Relaxed structures: LaYSc2O6

Biaxial strain was applied to LaYSc2O6 in the (110) plane. Positive strain is tensile. The atoms and the rest of the lattice relaxed, so that the only stress is the imposed one.

LaYSc2O6 (I-42m), +0.5% biaxial strain in the (110) plane, relaxed in PBEsol (GPAW):
{"group": "Fmm2", "cell": {"a": 7.871, "b": 7.942, "c": 8.051}, "sites": [["La", "4a", 0, 0, 0.5012], ["O", "8b", 0.25, 0.25, 0], ["O", "8c", 0, 0.1686, 0.7654], ["O", "8d", 0.1701, 0, 0.234], ["Sc", "8b", 0.25, 0.25, 0.25], ["Y", "4a", 0, 0, 0.9998]]}

LaYSc2O6 (I-42m), +1% biaxial strain in the (110) plane, relaxed in PBEsol (GPAW):
{"group": "Fmm2", "cell": {"a": 7.838, "b": 7.982, "c": 8.091}, "sites": [["La", "4a", 0, 0, 0.4972], ["O", "8b", 0.25, 0.25, 0.5], ["O", "8c", 0, 0.1677, 0.2347], ["O", "8d", 0.1708, 0, 0.7667], ["Sc", "8b", 0.25, 0.25, 0.25], ["Y", "4a", 0, 0, 0.0002]]}

LaYSc2O6 (I-42m), +1.5% biaxial strain in the (110) plane, relaxed in PBEsol (GPAW):
{"group": "Fmm2", "cell": {"a": 7.807, "b": 8.022, "c": 8.131}, "sites": [["La", "4a", 0, 0, 0.5053], ["O", "8b", 0.25, 0.25, 0], ["O", "8c", 0, 0.1668, 0.7651], ["O", "8d", 0.1716, 0, 0.2321], ["Sc", "8b", 0.25, 0.25, 0.2501], ["Y", "4a", 0, 0, 0]]}

LaYSc2O6 (I-42m), +1.5% biaxial strain in the (110) plane, other dimensions held, relaxed in PBEsol (GPAW):
{"group": "Fmm2", "cell": {"a": 7.903, "b": 8.022, "c": 8.131}, "sites": [["La", "4a", 0, 0, 0.503], ["O", "8b", 0.25, 0.25, 0], ["O", "8c", 0, 0.1679, 0.7652], ["O", "8d", 0.1705, 0, 0.2332], ["Sc", "8b", 0.25, 0.25, 0.2501], ["Y", "4a", 0, 0, 0.0001]]}
